Relaxed structures: Sc2GeHfO7

Biaxial strain was applied to Sc2GeHfO7 in the (001) plane. Positive strain is tensile. Indices refer to the conventional cell of the ordered crystal (Cm). The atoms and the rest of the lattice relaxed, so that the only stress is the imposed one.

Sc2GeHfO7 (Cm), relaxed in revTPSS (VASP):
{"group": "Cm", "cell": {"a": 6.591, "b": 8.896, "c": 5.259, "beta": 100.9}, "sites": [["Ge", "2a", 0.2524, 0.5, 0.6031], ["Hf", "2a", 0.2575, 0, 0.4059], ["O", "2a", 0.069, 0.5, 0.2928], ["O", "2a", 0.4318, 0, 0.7638], ["O", "2a", 0.4874, 0.5, 0.4885], ["O", "4b", 0.2375, 0.1805, 0.1875], ["O", "4b", 0.2635, 0.3285, 0.7866], ["Sc", "4b", 0.4999, 0.1914, 0.9989]]}

Sc2GeHfO7 (Cm), -1% biaxial strain in the (001) plane, relaxed in r2SCAN (VASP):
{"group": "Cm", "cell": {"a": 6.536, "b": 8.701, "c": 5.272, "beta": 101.12}, "sites": [["Ge", "2a", 0.2403, 0, 0.4032], ["Hf", "2a", 0.2384, 0.5, 0.5907], ["O", "2a", 0.0143, 0, 0.5239], ["O", "2a", 0.0801, 0.5, 0.2277], ["O", "2a", 0.43, 0, 0.6987], ["O", "4b", 0.2357, 0.1689, 0.2178], ["O", "4b", 0.2602, 0.3165, 0.8092], ["Sc", "4b", 0.0026, 0.3073, 0.0009]]}

Sc2GeHfO7 (Cm), -1% biaxial strain in the (001) plane, relaxed in PBE (VASP):
{"group": "Cm", "cell": {"a": 6.568, "b": 8.8, "c": 5.326, "beta": 101.52}, "sites": [["Ge", "2a", 0.2388, 0, 0.3995], ["Hf", "2a", 0.2388, 0.5, 0.5936], ["O", "2a", 0.0121, 0, 0.5194], ["O", "2a", 0.0786, 0.5, 0.2291], ["O", "2a", 0.4299, 0, 0.6977], ["O", "4b", 0.2344, 0.169, 0.215], ["O", "4b", 0.2628, 0.318, 0.8136], ["Sc", "4b", 0.0037, 0.3082, 0.0018]]}

Sc2GeHfO7 (Cm), -1% biaxial strain in the (001) plane, relaxed in revTPSS (VASP):
{"group": "Cm", "cell": {"a": 6.527, "b": 8.807, "c": 5.299, "beta": 100.23}, "sites": [["Ge", "2a", 0.2531, 0, 0.3961], ["Hf", "2a", 0.2423, 0.5, 0.592], ["O", "2a", 0.013, 0, 0.5062], ["O", "2a", 0.063, 0.5, 0.24], ["O", "2a", 0.4295, 0, 0.7089], ["O", "4b", 0.2367, 0.1742, 0.2154], ["O", "4b", 0.2631, 0.3195, 0.8117], ["Sc", "4b", 0.4998, 0.192, 0.0013]]}

Sc2GeHfO7 (Cm), +1% biaxial strain in the (001) plane, relaxed in r2SCAN (VASP):
{"group": "Cm", "cell": {"a": 6.668, "b": 8.877, "c": 5.193, "beta": 102.14}, "sites": [["Ge", "2a", 0.2659, 0.5, 0.5973], ["Hf", "2a", 0.2584, 0, 0.4051], ["O", "2a", 0.0675, 0.5, 0.3035], ["O", "2a", 0.4168, 0, 0.7748], ["O", "2a", 0.4859, 0.5, 0.4715], ["O", "4b", 0.239, 0.1823, 0.1883], ["O", "4b", 0.2668, 0.3345, 0.7854], ["Sc", "4b", 0.4969, 0.1917, 0.0003]]}

Sc2GeHfO7 (Cm), +1% biaxial strain in the (001) plane, relaxed in PBE (VASP):
{"group": "Cm", "cell": {"a": 6.701, "b": 8.978, "c": 5.245, "beta": 102.53}, "sites": [["Ge", "2a", 0.2672, 0.5, 0.6008], ["Hf", "2a", 0.258, 0, 0.4026], ["O", "2a", 0.0673, 0.5, 0.3042], ["O", "2a", 0.4184, 0, 0.7738], ["O", "2a", 0.4876, 0.5, 0.4751], ["O", "4b", 0.2366, 0.1811, 0.1843], ["O", "4b", 0.2684, 0.3343, 0.7879], ["Sc", "4b", 0.4958, 0.191, 0.9996]]}

Sc2GeHfO7 (Cm), +1% biaxial strain in the (001) plane, relaxed in revTPSS (VASP):
{"group": "Cm", "cell": {"a": 6.658, "b": 8.985, "c": 5.219, "beta": 101.5}, "sites": [["Ge", "2a", 0.243, 0, 0.3972], ["Hf", "2a", 0.2433, 0.5, 0.5964], ["O", "2a", 0.0123, 0, 0.5161], ["O", "2a", 0.0723, 0.5, 0.2335], ["O", "2a", 0.4324, 0, 0.7058], ["O", "4b", 0.2358, 0.1691, 0.2114], ["O", "4b", 0.2622, 0.3197, 0.8135], ["Sc", "4b", 0.0003, 0.3091, 0.0006]]}

Sc2GeHfO7 (Cm), +2% biaxial strain in the (001) plane, relaxed in r2SCAN (VASP):
{"group": "Cm", "cell": {"a": 6.734, "b": 8.965, "c": 5.154, "beta": 102.59}, "sites": [["Ge", "2a", 0.2319, 0, 0.4021], ["Hf", "2a", 0.2437, 0.5, 0.5972], ["O", "2a", 0.0141, 0, 0.5296], ["O", "2a", 0.0839, 0.5, 0.2247], ["O", "2a", 0.4335, 0, 0.6958], ["O", "4b", 0.2317, 0.1641, 0.2129], ["O", "4b", 0.2616, 0.3184, 0.8132], ["Sc", "4b", 0.0032, 0.3087, 0.9992]]}

Sc2GeHfO7 (Cm), +2% biaxial strain in the (001) plane, relaxed in PBE (VASP):
{"group": "Cm", "cell": {"a": 6.767, "b": 9.067, "c": 5.206, "beta": 103.04}, "sites": [["Ge", "2a", 0.2301, 0, 0.3987], ["Hf", "2a", 0.2439, 0.5, 0.5995], ["O", "2a", 0.0124, 0, 0.5271], ["O", "2a", 0.0826, 0.5, 0.2253], ["O", "2a", 0.4339, 0, 0.6948], ["O", "4b", 0.2297, 0.1643, 0.2106], ["O", "4b", 0.2641, 0.3195, 0.8171], ["Sc", "4b", 0.0048, 0.3094, 0.9996]]}

Sc2GeHfO7 (Cm), +2% biaxial strain in the (001) plane, relaxed in revTPSS (VASP):
{"group": "Cm", "cell": {"a": 6.723, "b": 9.074, "c": 5.177, "beta": 102.03}, "sites": [["Ge", "2a", 0.2391, 0, 0.3972], ["Hf", "2a", 0.2445, 0.5, 0.5987], ["O", "2a", 0.0122, 0, 0.5196], ["O", "2a", 0.0755, 0.5, 0.2314], ["O", "2a", 0.4336, 0, 0.7044], ["O", "4b", 0.2349, 0.1671, 0.2095], ["O", "4b", 0.2622, 0.3201, 0.8146], ["Sc", "4b", 0.0004, 0.3097, 0.0002]]}

Sc2GeHfO7 (Cm), +2% biaxial strain in the (001) plane, other dimensions held, relaxed in r2SCAN (VASP):
{"group": "Cm", "cell": {"a": 6.734, "b": 8.965, "c": 5.237, "beta": 101.88}, "sites": [["Ge", "2a", 0.2673, 0.5, 0.5982], ["Hf", "2a", 0.258, 0, 0.4043], ["O", "2a", 0.0683, 0.5, 0.3074], ["O", "2a", 0.4161, 0, 0.7738], ["O", "2a", 0.4876, 0.5, 0.4747], ["O", "4b", 0.2368, 0.1798, 0.1843], ["O", "4b", 0.2684, 0.336, 0.7875], ["Sc", "4b", 0.4961, 0.1914, 0.999]]}

Sc2GeHfO7 (Cm), +2% biaxial strain in the (001) plane, other dimensions held, relaxed in PBE (VASP):
{"group": "Cm", "cell": {"a": 6.767, "b": 9.067, "c": 5.29, "beta": 102.26}, "sites": [["Ge", "2a", 0.269, 0.5, 0.6013], ["Hf", "2a", 0.2579, 0, 0.4019], ["O", "2a", 0.0679, 0.5, 0.3086], ["O", "2a", 0.4173, 0, 0.7734], ["O", "2a", 0.4894, 0.5, 0.477], ["O", "4b", 0.2345, 0.1788, 0.1808], ["O", "4b", 0.2704, 0.3358, 0.7897], ["Sc", "4b", 0.4944, 0.1909, 0.9983]]}

Sc2GeHfO7 (Cm), +2% biaxial strain in the (001) plane, other dimensions held, relaxed in revTPSS (VASP):
{"group": "Cm", "cell": {"a": 6.724, "b": 9.074, "c": 5.263, "beta": 101.14}, "sites": [["Ge", "2a", 0.2592, 0.5, 0.603], ["Hf", "2a", 0.2569, 0, 0.4028], ["O", "2a", 0.0683, 0.5, 0.2985], ["O", "2a", 0.4251, 0, 0.7665], ["O", "2a", 0.4891, 0.5, 0.4846], ["O", "4b", 0.2361, 0.178, 0.1829], ["O", "4b", 0.2654, 0.333, 0.7913], ["Sc", "4b", 0.4993, 0.1905, 0.9982]]}
